Monoclinic HfTi3Si3Ge from first principles

This crystal was modelled from NbTi3Si3Ge (Pm; itself made from TiSi by substitution) by replacing Nb by Hf.

Structure relaxed by PBEsol in a DFT program. Relaxed separately: the machine-learned potential PET-OMAD-S.

Computing times, on virtual CPUs of a shared Intel Xeon (Granite Rapids) server
Method | k-points | One run
PBEsol | 8×10×5 | 2.8 min on 1 CPU
r2SCAN+SOC | 8×10×5 | 12 min on 2 CPUs
PET-OMAD-S | n/a | under 1 s on 1 CPU
One run is the wall time to compute the 8-atom cell from scratch, at fixed geometry with those k-points, plus any analysis of its bands, orbitals and charges, which differs between methods.

The cell's proportions changed by 48% as it relaxed. The density of states is a broadened average over interpolated bands, and can be 20% or more from the value at the Fermi level itself.

Property | PBEsol | PET-OMAD-S
Formation energy (eV/atom) | −0.800 | −0.803
Volume per atom (Å³) | 15.35 | 15.39
Bulk modulus (GPa) | n/a | 141
Density of states at E_F (states/eV per atom) | 0.35 | n/a

It has no band gap in PBEsol, and the states at the Fermi level are mainly Ti d.

At 0 K, PET-OMAD-S finds no imaginary vibration in a supercell of 32 atoms.

The crystal is monoclinic (Pm). Its primitive cell in POSCAR format:
HfTi3Si3Ge
1.0
5.0217 0 -0.7212
0 3.6315 0
-1.5235 0 6.954
Si Ti Ge Hf
3 3 1 1
Direct
0.5391 0 0.7135
0.5182 0 0.2036
0.8637 0.5 0.8002
0.4178 0.5 0.4317
0.4066 0.5 0.9263
0.9872 0 0.0666
0.8701 0.5 0.2815
0.9913 0 0.5766